Relaxed structures: BaS

Hydrostatic pressure was applied to BaS. The atoms and the lattice relaxed at each pressure.

BaS (Fm-3m), at 1 GPa, relaxed in revTPSS (VASP):
{"group": "Fm-3m", "cell": {"a": 6.367}, "sites": [["Ba", "4a", 0, 0, 0], ["S", "4b", 0, 0, 0.5]]}

BaS (Fm-3m), at 1 GPa, relaxed in PBE (CP2K):
{"group": "Fm-3m", "cell": {"a": 6.434}, "sites": [["Ba", "4a", 0, 0, 0], ["S", "4b", 0, 0, 0.5]]}

BaS (Fm-3m), at 2 GPa, relaxed in r2SCAN (VASP):
{"group": "Fm-3m", "cell": {"a": 6.335}, "sites": [["Ba", "4a", 0, 0, 0], ["S", "4b", 0, 0, 0.5]]}

BaS (Fm-3m), at 2 GPa, relaxed in LDA (Quantum ESPRESSO):
{"group": "Fm-3m", "cell": {"a": 6.209}, "sites": [["Ba", "4a", 0, 0, 0], ["S", "4b", 0, 0, 0.5]]}

BaS (Fm-3m), at 2 GPa, relaxed in revTPSS (VASP):
{"group": "Fm-3m", "cell": {"a": 6.325}, "sites": [["Ba", "4a", 0, 0, 0], ["S", "4b", 0, 0, 0.5]]}

BaS (Fm-3m), at 2 GPa, relaxed in PBE (CP2K):
{"group": "Fm-3m", "cell": {"a": 6.388}, "sites": [["Ba", "4a", 0, 0, 0], ["S", "4b", 0, 0, 0.5]]}

BaS (Fm-3m), at 3 GPa, relaxed in r2SCAN (VASP):
{"group": "Fm-3m", "cell": {"a": 6.297}, "sites": [["Ba", "4a", 0, 0, 0], ["S", "4b", 0, 0, 0.5]]}

BaS (Fm-3m), at 3 GPa, relaxed in LDA (Quantum ESPRESSO):
{"group": "Fm-3m", "cell": {"a": 6.176}, "sites": [["Ba", "4a", 0, 0, 0], ["S", "4b", 0, 0, 0.5]]}

BaS (Fm-3m), at 3 GPa, relaxed in PBE (CP2K):
{"group": "Fm-3m", "cell": {"a": 6.347}, "sites": [["Ba", "4a", 0, 0, 0], ["S", "4b", 0, 0, 0.5]]}
